Relaxed structures: In2TeSe

In In2TeSe, one Se atom in 8 (site 3 of 4) was replaced by S, As or Br. All runs used one cell of 32 atoms, in which the atoms and the lattice relaxed.

In2TeSe (P1), relaxed in PBE+D3(BJ):
32
Lattice="6.0556 2.1519 -0.1286 0.0034 8.5971 -0.0106 0.692 -2.1704 17.3783" pbc="T T T"
Te 2.453 2.151 1.567
Te 2.455 6.449 1.561
Se 5.268 4.297 2.639
Se 5.27 8.595 2.634
In 0.263 -0.004 4.122
In 0.264 4.295 4.117
In 3.104 4.301 4.301
In 3.105 8.599 4.296
Te 4.168 2.153 5.924
Te 4.17 6.451 5.919
Te 0.959 2.136 7.149
Te 0.96 6.435 7.144
In 1.995 -0.012 8.795
In 1.997 4.286 8.789
In 4.827 4.289 8.881
In 4.828 8.588 8.875
Se 5.869 2.142 10.275
Se 5.87 6.44 10.27
Se 2.607 2.133 11.395
Se 2.608 6.431 11.39
In 3.628 -0.016 12.8
In 3.629 4.283 12.795
In 6.453 4.283 12.816
In 6.454 8.582 12.811
Te 1.426 -0.016 14.621
Te 1.427 4.282 14.615
Se 4.276 2.127 15.682
Se 4.278 6.425 15.677
In 5.307 -0.021 17.062
In 5.309 4.277 17.057
In 2.086 2.129 17.306
In 2.087 6.427 17.301

S substituting for Se (site 3 of 4) in In2TeSe (P1), 1 in 8, relaxed in PBE+D3(BJ):
32
Lattice="6.0484 2.1459 -0.1313 0.0032 8.574 -0.0099 0.6821 -2.1634 17.3413" pbc="T T T"
Te 2.449 2.145 1.559
Te 2.451 6.432 1.552
Se 5.259 4.284 2.64
Se 5.263 8.573 2.627
In 0.265 -0.005 4.127
In 0.27 4.285 4.113
In 3.105 4.299 4.316
In 3.105 8.567 4.299
Te 4.165 2.141 5.928
Te 4.187 6.44 5.929
Te 0.961 2.12 7.159
Te 0.982 6.429 7.165
In 2.004 4.269 8.791
In 1.981 -0.005 8.854
In 4.838 4.215 8.902
In 4.832 8.629 8.884
S 5.865 2.135 10.177
Se 5.856 6.426 10.254
Se 2.583 2.112 11.345
Se 2.599 6.432 11.342
In 3.603 4.264 12.748
In 6.421 4.269 12.75
In 6.433 8.562 12.736
In 3.614 -0.006 12.775
Te 1.4 -0.016 14.572
Te 1.398 4.272 14.557
Se 4.253 2.123 15.628
Se 4.252 6.408 15.621
In 5.285 -0.023 17.01
In 5.288 4.269 17.006
In 2.068 2.122 17.26
In 2.069 6.413 17.257

As substituting for Se (site 3 of 4) in In2TeSe (P1), 1 in 8, relaxed in PBE+D3(BJ):
32
Lattice="6.1321 2.1365 -0.1904 -0.0011 8.5456 -0.039 0.532 -2.2121 16.8355" pbc="T T T"
Te 2.373 2.125 1.477
Te 2.379 6.416 1.47
Se 5.34 4.263 2.454
Se 5.325 8.524 2.464
In 3.075 4.257 3.986
In 3.077 8.519 4.024
In 0.221 0 4.082
In 0.215 4.26 4.108
Te 4.096 2.145 5.716
Te 4.08 6.386 5.716
Te 0.904 6.393 6.832
Te 0.935 2.097 6.859
In 4.81 4.137 8.521
In 1.957 4.28 8.531
In 4.772 8.555 8.473
In 1.93 -0.027 8.649
Se 5.84 6.366 9.864
As 5.851 2.086 9.988
Se 2.691 2.101 11.033
Se 2.634 6.345 11.012
In 6.408 4.111 12.057
In 6.395 8.513 12.094
In 3.585 -0.046 12.547
In 3.6 4.26 12.572
Te 1.194 4.19 14.114
Te 1.242 -0.064 14.184
Se 4.244 2.07 15.131
Se 4.242 6.323 15.104
In 1.909 6.3 16.509
In 5.209 -0.061 16.618
In 1.919 2.058 16.566
In 5.218 4.211 16.611
